Relaxed structures: MgZnO2

One point defect at a time was put into MgZnO2: Zn-on-Mg antisite (site 2 of 2); O vacancy (next to 4 Mg). The perfect cell has 32 atoms. Its lattice was held, and the atoms relaxed.

A neutral Zn-on-Mg antisite (site 2 of 2) in MgZnO2 (P3m1), 32-atom cell, relaxed in PBE (VASP):
{"group": "P3m1", "cell": {"a": 6.561, "c": 10.547}, "sites": [["Mg", "1b", "1/3", "2/3", 0.2513], ["Mg", "3d", 0.0016, 0.5008, 0.003], ["Mg", "3d", 0.3324, 0.1662, 0.2519], ["O", "1a", 0, 0, 0.3089], ["O", "1a", 0, 0, 0.8123], ["O", "1b", "1/3", "2/3", 0.0628], ["O", "1c", "2/3", "1/3", 0.5605], ["O", "3d", 0.0001, 0.5, 0.3075], ["O", "3d", 0.1669, 0.3337, 0.5608], ["O", "3d", 0.3371, 0.1686, 0.0635], ["O", "3d", 0.5001, 0.0001, 0.8139], ["Zn", "1a", 0, 0, 0.0044], ["Zn", "1a", 0, 0, 0.4994], ["Zn", "1c", "2/3", "1/3", 0.7507], ["Zn", "3d", 0.0001, 0.5, 0.4983], ["Zn", "3d", 0.1671, 0.3343, 0.751]]}

A neutral O vacancy (next to 4 Mg) in MgZnO2 (P3m1), 32-atom cell, relaxed in PBE (VASP):
{"group": "P3m1", "cell": {"a": 6.561, "c": 10.547}, "sites": [["Mg", "1a", 0, 0, 0.0034], ["Mg", "1b", "1/3", "2/3", 0.2533], ["Mg", "3d", 0.3328, 0.1664, 0.2513], ["Mg", "3d", 0.5009, 0.0017, 0.003], ["O", "1a", 0, 0, 0.3076], ["O", "1a", 0, 0, 0.8142], ["O", "1c", "2/3", "1/3", 0.5602], ["O", "3d", 0, 0.5, 0.3075], ["O", "3d", 0.1666, 0.3333, 0.5611], ["O", "3d", 0.3339, 0.1669, 0.0625], ["O", "3d", 0.5002, 0.0005, 0.814], ["Zn", "1a", 0, 0, 0.4987], ["Zn", "1c", "2/3", "1/3", 0.7501], ["Zn", "3d", 0.0003, 0.5001, 0.499], ["Zn", "3d", 0.1666, 0.3332, 0.7516]]}
